PbMg2I6 (R3m)

This crystal was built from PbCd2I6 (R3m; itself made from CdI2 by substitution) by replacing Cd by Mg.

Method
The geometry is from PBE+D3(BJ) (VASP, 450 eV cutoff) under symmetry constraints. Values from the machine-learned potential MACE-MPA-0+D3(BJ) follow a separate relaxation.

Computing times, on virtual CPUs of a shared server
Method | k-points | One run
PBE+D3(BJ) (VASP) | 6×6×6 | 5.1 min on 1 CPU
MACE-MPA-0+D3(BJ) | n/a | under 1 s on 1 CPU
One run is the wall time to compute the 9-atom cell from scratch, at fixed geometry with those k-points, plus any analysis of its bands, orbitals and charges, which differs between methods.

Spin-orbit coupling is left out of the properties listed below, though the crystal holds I and Pb. The formation energy's elemental references include the I2 molecule.

Structure
The crystal is trigonal (R3m). Its primitive cell in POSCAR format:
PbMg2I6
1.0
-4.2284 0 0
2.1142 -3.6619 0
2.1142 1.2206 20.9294
Mg I Pb
2 6 1
Direct
0.0039 0.002 0.0059
0.8851 0.4425 0.3276
0.285 0.6425 0.9276
0.7228 0.3614 0.0841
0.7118 0.8559 0.5676
0.2706 0.1353 0.4059
0.4996 0.7498 0.2494
0.5103 0.2551 0.7654
0.111 0.5555 0.6665

Mg has 6 I at 2.94 Å; Pb has 6 I at 3.20 Å.

Stability
At 0 K, MACE-MPA-0+D3(BJ) finds no imaginary vibration in a supercell of 36 atoms.

Properties
Property | Method and value
Band gap (eV) | PBE+D3(BJ) gives 2.46
Formation energy (eV/atom) | PBE+D3(BJ) gives −1.205, MACE-MPA-0+D3(BJ) gives −1.239
Volume per atom (Å³) | PBE+D3(BJ) gives 36.01, MACE-MPA-0+D3(BJ) gives 36.06
Bulk modulus (GPa) | MACE-MPA-0+D3(BJ) gives 17
Harmonic-mean electron mass (m_e) | PBE+D3(BJ) gives 0.642

In PBE+D3(BJ) the gap is indirect; the valence edge is mainly I p; the conduction edge is mainly I p and Pb p.